Relaxed structures: Ag3Al4

Films of Ag3Al4 with (11-20) faces were cut to different thicknesses. Each has the bulk's composition, and bare surfaces. Indices refer to the conventional cell of the ordered crystal (R-3m). On the cubic axes of the simpler crystal in which Al and Ag aren't told apart, (11-20) is of the type {110}. The in-plane lattice was held at the bulk's, and all atoms relaxed.

The (11-20) surface of Ag3Al4 (R-3m), 4.4 Å film, relaxed in r2SCAN (VASP) (doubtful: the cells may differ in a second way, such as a distortion that only some of them made, so their differences needn't come from the stated change):
21
Lattice="15.4804 0.0171 0 -0.5637 5.0597 0 0 0 15.9404" pbc="T T F"
Ag -0.282 2.53 6.527
Al 4.363 0.196 6.57
Ag 8.807 1.014 6.563
Al 2.055 1.346 6.572
Al 12.862 3.731 6.572
Ag 6.11 4.063 6.563
Al 10.554 4.881 6.57
Ag 0 0 7.97
Al 13.17 1.213 7.97
Ag 6.379 1.519 7.97
Al 10.814 2.359 7.97
Al 4.102 2.717 7.97
Ag 8.537 3.558 7.97
Al 1.747 3.863 7.97
Al 4.363 0.196 9.37
Ag 8.807 1.014 9.377
Al 2.055 1.346 9.369
Ag -0.282 2.53 9.414
Al 12.862 3.731 9.369
Ag 6.11 4.063 9.377
Al 10.554 4.881 9.37

The (11-20) surface of Ag3Al4 (R-3m), 4.4 Å film, relaxed in PBEsol (VASP) (doubtful: the cells may differ in a second way, such as a distortion that only some of them made, so their differences needn't come from the stated change):
21
Lattice="15.3327 -0.0001 0 -0.5639 5.0619 0 0 0 15.9404" pbc="T T F"
Al 4.345 0.196 6.562
Ag 8.705 1.006 6.582
Al 2.025 1.336 6.564
Ag -0.282 2.531 6.551
Al 12.743 3.726 6.564
Ag 6.064 4.056 6.582
Al 10.424 4.866 6.562
Ag 0 0 7.97
Al 13.045 1.201 7.97
Ag 6.319 1.512 7.97
Al 10.691 2.339 7.97
Al 4.078 2.723 7.97
Ag 8.45 3.55 7.97
Al 1.723 3.861 7.97
Al 4.345 0.196 9.379
Ag 8.705 1.006 9.358
Al 2.025 1.336 9.377
Ag -0.282 2.531 9.39
Al 12.743 3.726 9.377
Ag 6.064 4.056 9.358
Al 10.424 4.866 9.379

The (11-20) surface of Ag3Al4 (R-3m), 5.9 Å film, relaxed in r2SCAN (VASP) (doubtful: the cells may differ in a second way, such as a distortion that only some of them made, so their differences needn't come from the stated change):
28
Lattice="15.4804 0.0171 0 -0.5637 5.0597 0 0 0 17.4106" pbc="T T F"
Al 4.419 0.249 6.614
Ag 8.825 1.045 6.565
Ag -0.282 2.53 6.56
Ag 6.092 4.032 6.565
Al 10.498 4.827 6.614
Al 2.044 1.329 6.655
Al 12.873 3.748 6.655
Ag 0 0 7.838
Al 13.161 1.213 7.84
Al 1.755 3.863 7.84
Ag 6.414 1.492 7.895
Al 10.797 2.36 7.921
Al 4.12 2.717 7.921
Ag 8.502 3.584 7.895
Al 4.402 0.187 9.489
Ag 8.784 1.055 9.515
Ag 6.132 4.022 9.515
Al 10.515 4.89 9.489
Al 2.037 1.334 9.571
Ag -0.282 2.53 9.573
Al 12.88 3.743 9.571
Al 13.154 1.218 10.755
Ag 6.374 1.502 10.845
Al 10.78 2.298 10.797
Al 4.137 2.779 10.797
Ag 8.543 3.574 10.845
Al 1.762 3.859 10.755
Ag 0 0 10.85

The (11-20) surface of Ag3Al4 (R-3m), 5.9 Å film, relaxed in PBEsol (VASP) (doubtful: the cells may differ in a second way, such as a distortion that only some of them made, so their differences needn't come from the stated change):
28
Lattice="15.3327 -0.0001 0 -0.5639 5.0619 0 0 0 17.4106" pbc="T T F"
Al 4.4 0.259 6.589
Ag 8.717 1.019 6.596
Al 2.017 1.326 6.629
Ag -0.282 2.531 6.597
Al 12.752 3.736 6.629
Ag 6.052 4.043 6.596
Al 10.369 4.803 6.589
Ag 0 0 7.844
Al 13.04 1.202 7.837
Al 1.729 3.86 7.837
Ag 6.348 1.496 7.906
Al 10.671 2.324 7.914
Al 4.097 2.738 7.914
Ag 8.421 3.566 7.906
Al 4.379 0.207 9.496
Ag 8.703 1.035 9.505
Ag 6.066 4.026 9.505
Al 10.389 4.855 9.496
Al 2.011 1.329 9.574
Ag -0.282 2.531 9.567
Al 12.758 3.733 9.574
Ag 0 0 10.813
Al 13.034 1.205 10.781
Ag 6.334 1.512 10.814
Al 10.651 2.272 10.822
Al 4.118 2.79 10.822
Ag 8.435 3.55 10.814
Al 1.735 3.857 10.781

The (11-20) surface of Ag3Al4 (R-3m), 7.4 Å film, relaxed in r2SCAN (VASP):
35
Lattice="15.4804 0.0171 0 -0.5637 5.0597 0 0 0 18.8809" pbc="T T F"
Ag 8.812 1.57 6.543
Ag -0.282 2.53 6.502
Ag 6.104 3.507 6.543
Al 11.07 0.201 6.621
Al 2.029 1.216 6.62
Al 12.888 3.861 6.62
Al 3.847 4.876 6.621
Ag 0 0 7.879
Ag 6.434 0.962 7.879
Al 13.155 1.39 7.922
Al 1.761 3.687 7.922
Ag 8.483 4.115 7.879
Al 4.134 2.342 7.961
Al 10.783 2.735 7.961
Al 11.04 0.273 9.44
Al 2.061 1.213 9.44
Ag 8.707 1.616 9.44
Ag -0.282 2.53 9.44
Ag 6.21 3.461 9.44
Al 12.856 3.864 9.44
Al 3.877 4.804 9.44
Al 4.134 2.342 10.92
Al 10.783 2.735 10.92
Ag 0 0 11.002
Ag 6.434 0.962 11.002
Al 13.155 1.39 10.959
Al 1.761 3.687 10.959
Ag 8.483 4.115 11.002
Al 11.07 0.201 12.26
Al 2.029 1.216 12.26
Ag 8.812 1.57 12.338
Ag 6.104 3.507 12.338
Al 12.888 3.861 12.26
Al 3.847 4.876 12.26
Ag -0.282 2.53 12.379

The (11-20) surface of Ag3Al4 (R-3m), 7.4 Å film, relaxed in PBEsol (VASP):
35
Lattice="15.3327 -0.0001 0 -0.5639 5.0619 0 0 0 18.8809" pbc="T T F"
Ag -0.282 2.531 6.538
Al 10.922 0.266 6.586
Al 2.01 1.177 6.587
Ag 8.674 1.666 6.581
Ag 6.095 3.396 6.581
Al 12.759 3.885 6.587
Al 3.846 4.796 6.586
Ag 0 0 7.892
Ag 6.388 0.852 7.909
Al 13.026 1.407 7.908
Al 4.119 2.266 7.944
Al 10.65 2.796 7.944
Al 1.743 3.654 7.908
Ag 8.381 4.209 7.909
Al 10.91 0.326 9.44
Al 2.028 1.17 9.44
Ag 8.617 1.7 9.44
Ag -0.282 2.531 9.44
Ag 6.152 3.361 9.44
Al 12.741 3.892 9.44
Al 3.859 4.736 9.44
Al 4.119 2.266 10.937
Al 10.65 2.796 10.937
Ag 0 0 10.989
Ag 6.388 0.852 10.972
Al 13.026 1.407 10.973
Al 1.743 3.654 10.973
Ag 8.381 4.209 10.972
Al 10.922 0.266 12.295
Al 2.01 1.177 12.294
Ag 8.674 1.666 12.3
Ag -0.282 2.531 12.343
Ag 6.095 3.396 12.3
Al 12.759 3.885 12.294
Al 3.846 4.796 12.295
